Relaxed structures: MgTiF6

In MgTiF6, every Ti atom was replaced by Ge, Sn or Hf. Each began in the structure of MgTiF6, and the atoms and the lattice relaxed within its symmetry.

MgTiF6 (P-31c), relaxed in r2SCAN (VASP):
{"group": "P-31c", "cell": {"a": 4.93, "c": 9.137}, "sites": [["F", "12i", 0.0359, 0.3259, 0.1197], ["Mg", "2c", "1/3", "2/3", 0.25], ["Ti", "2b", 0, 0, 0]]}

MgTiF6 (P-31c), relaxed in PBEsol (GPAW):
{"group": "P-31c", "cell": {"a": 4.99, "c": 9.173}, "sites": [["F", "12i", 0.0414, 0.3246, 0.1188], ["Mg", "2c", "1/3", "2/3", 0.25], ["Ti", "2b", 0, 0, 0]]}

MgGeF6 (P-31c), relaxed in PBEsol (GPAW):
{"group": "P-31c", "cell": {"a": 4.874, "c": 9.015}, "sites": [["F", "12i", 0.0277, 0.3171, 0.1167], ["Ge", "2b", 0, 0, 0], ["Mg", "2c", "1/3", "2/3", 0.25]]}

MgSnF6 (P-31c), relaxed in PBEsol (GPAW):
{"group": "P-31c", "cell": {"a": 5.044, "c": 9.4}, "sites": [["F", "12i", 0.0335, 0.3339, 0.1227], ["Mg", "2c", "1/3", "2/3", 0.25], ["Sn", "2b", 0, 0, 0]]}

MgHfF6 (P-31c), relaxed in PBEsol (GPAW) (doubtful: two programs disagree under PBEsol):
{"group": "P-31c", "cell": {"a": 5.16, "c": 9.516}, "sites": [["F", "12i", 0.0497, 0.3377, 0.1233], ["Hf", "2b", 0, 0, 0], ["Mg", "2c", "1/3", "2/3", 0.25]]}

MgGeF6 (P-31c), held on the lattice of MgTiF6, relaxed in r2SCAN (VASP):
{"group": "P-31c", "cell": {"a": 4.932, "c": 9.135}, "sites": [["F", "12i", 0.0452, 0.319, 0.1154], ["Ge", "2b", 0, 0, 0], ["Mg", "2c", "1/3", "2/3", 0.25]]}

MgGeF6 (P-31c), held on the lattice of MgTiF6, relaxed in PBEsol (GPAW):
{"group": "P-31c", "cell": {"a": 4.989, "c": 9.171}, "sites": [["F", "12i", 0.0469, 0.3185, 0.1151], ["Ge", "2b", 0, 0, 0], ["Mg", "2c", "1/3", "2/3", 0.25]]}
